Relaxed structures: CuPtF6

A uniaxial stress strained CuPtF6 along [0001]. Positive strain is tensile. The atoms and the rest of the lattice relaxed, so that the only stress is the imposed one.

CuPtF6 (R-3), -2% uniaxial strain along [0001], spin-polarized, relaxed in r2SCAN:
{"group": "R-3", "cell": {"a": 4.996, "c": 13.477}, "sites": [["Cu", "3a", 0, 0, 0], ["F", "18f", 0.0044, 0.6484, 0.2495], ["Pt", "3b", 0, 0, 0.5]]}

CuPtF6 (R-3), -2% uniaxial strain along [0001], spin-polarized, relaxed in PBEsol:
{"group": "R-3", "cell": {"a": 5.035, "c": 13.439}, "sites": [["Cu", "3a", 0, 0, 0], ["F", "18f", 0.0069, 0.3593, 0.2494], ["Pt", "3b", 0, 0, 0.5]]}

CuPtF6 (R-3), -1% uniaxial strain along [0001], spin-polarized, relaxed in r2SCAN:
{"group": "R-3", "cell": {"a": 4.969, "c": 13.614}, "sites": [["Cu", "3a", 0, 0, 0], ["F", "18f", 0.0043, 0.6492, 0.2494], ["Pt", "3b", 0, 0, 0.5]]}

CuPtF6 (R-3), -1% uniaxial strain along [0001], spin-polarized, relaxed in PBEsol:
{"group": "R-3", "cell": {"a": 5.008, "c": 13.576}, "sites": [["Cu", "3a", 0, 0, 0], ["F", "18f", 0.0067, 0.3584, 0.2492], ["Pt", "3b", 0, 0, 0.5]]}

CuPtF6 (R-3), +1% uniaxial strain along [0001], spin-polarized, relaxed in r2SCAN:
{"group": "R-3", "cell": {"a": 4.918, "c": 13.889}, "sites": [["Cu", "3a", 0, 0, 0], ["F", "18f", 0.0042, 0.3537, 0.2492], ["Pt", "3b", 0, 0, 0.5]]}

CuPtF6 (R-3), +1% uniaxial strain along [0001], spin-polarized, relaxed in PBEsol:
{"group": "R-3", "cell": {"a": 4.955, "c": 13.85}, "sites": [["Cu", "3a", 0, 0, 0], ["F", "18f", 0.0064, 0.3566, 0.2489], ["Pt", "3b", 0, 0, 0.5]]}

CuPtF6 (R-3), +2% uniaxial strain along [0001], spin-polarized, relaxed in r2SCAN:
{"group": "R-3", "cell": {"a": 4.894, "c": 14.027}, "sites": [["Cu", "3a", 0, 0, 0], ["F", "18f", 0.0042, 0.3531, 0.2491], ["Pt", "3b", 0, 0, 0.5]]}

CuPtF6 (R-3), +2% uniaxial strain along [0001], spin-polarized, relaxed in PBEsol:
{"group": "R-3", "cell": {"a": 4.929, "c": 13.988}, "sites": [["Cu", "3a", 0, 0, 0], ["F", "18f", 0.0063, 0.3558, 0.2487], ["Pt", "3b", 0, 0, 0.5]]}

CuPtF6 (R-3), +2% uniaxial strain along [0001], other dimensions held, spin-polarized, relaxed in r2SCAN:
{"group": "R-3", "cell": {"a": 4.943, "c": 14.027}, "sites": [["Cu", "3a", 0, 0, 0], ["F", "18f", 0.0042, 0.6452, 0.2491], ["Pt", "3b", 0, 0, 0.5]]}

CuPtF6 (R-3), +2% uniaxial strain along [0001], other dimensions held, spin-polarized, relaxed in PBEsol:
{"group": "R-3", "cell": {"a": 4.98, "c": 13.988}, "sites": [["Cu", "3a", 0, 0, 0], ["F", "18f", 0.0064, 0.3618, 0.2487], ["Pt", "3b", 0, 0, 0.5]]}
